Computed properties of TiTaMo2 (F-43m)

This crystal was built from TiTaW2 (F-43m) by replacing W by Mo.

We optimised the atoms and lattice with plane-wave r2SCAN in our DFT code, keeping the symmetry. For comparison we relaxed it with the hybrid HSE06 (our DFT code).

Computing times, on virtual CPUs of a shared AMD EPYC server
Method | k-points | One run
r2SCAN (our DFT code) | 11×11×11 | 39 s on 1 CPU
r2SCAN+SOC (our DFT code) | 11×11×11 | 60 s on 1 CPU
HSE06 (our DFT code) | 9×9×9 | 56 s on 4 CPUs
HISS+SOC (our DFT code) | 9×9×9 | 2.3 min on 16 CPUs
RPA@r2SCAN (VASP) | n/a | not given
One run is the wall time to compute the 4-atom cell from scratch, at fixed geometry with those k-points, plus any analysis of its bands, orbitals and charges, which differs between methods. The RPA's time for a cell covers about twenty starts of its program, on the primitive cell and several k-meshes, which count as one run.

The plasma energy is the unscreened one, from the bands' slopes on the Fermi surface, which was sampled on a fine grid of its own, and not on the k-mesh. It is not the plasmon's energy, which is shifted by transitions between bands. Among metals that have been measured, Drude fits to optical data mostly come within 10% of such values for simple and noble metals. They are up to about 40% lower for transition metals and their compounds, and lower still for strongly correlated ones. Spin-orbit coupling can matter with Ta: in tests on metals with 5d elements, it lowered the plasma energy by 5% typically and 17% at most. The resistivity is only the part that phonons cause in a perfect, ordered crystal, by the Boltzmann equation with harmonic phonons and no thermal expansion. ABINIT's is scaled to our DFT code's PBEsol plasma energy. In tests, half of 74 compounds measured 1.1 to 2 times r2SCAN's value, or 1.2 to 2.1 times PBEsol's, in part from their defects. A quarter measured more, carbides often several times as much, and a few about a third less than was computed. Spin-orbit coupling is left out, and can matter with Ta: in tests with Ta, W, Re, Ir and Pt, leaving it out put the resistivity 4 to 36% low. HSE06 tends to make a metal's bands too wide and its moments too large, so a GGA is often nearer to measurement.

Method | Formation energy (eV/atom) | Volume per atom (Å³) | Resistivity from phonons at 300 K (mean over directions), in μΩ cm | Drude plasma energy (mean over directions), in eV
r2SCAN | −0.055 | 16.21 | 13.4 | 7.60
HSE06 | −0.019 | 16.07 | n/a | n/a

It has no band gap in r2SCAN, and the states at the Fermi level are mainly Ti d, Mo d and Ta d. It has none in HSE06 or HISS+SOC either.

At 0 K, r2SCAN finds no imaginary vibration in a supercell of 256 atoms. The RPA's numerical error is about 5 meV per atom in a crystal with a clear gap and 15 in one without, or at times three times that, so it doesn't resolve smaller differences. In RPA@r2SCAN (VASP), at the r2SCAN geometry, this crystal's formation energy from the elements is −0.035 eV/atom.

The crystal is cubic, F-43m (No. 216), with a = 6.377 Å. Its sites are Ti 4a (0, 0, 0); Ta 4c (1/4, 1/4, 1/4); Mo 4b (0, 0, 1/2), 4d (1/4, 1/4, 3/4).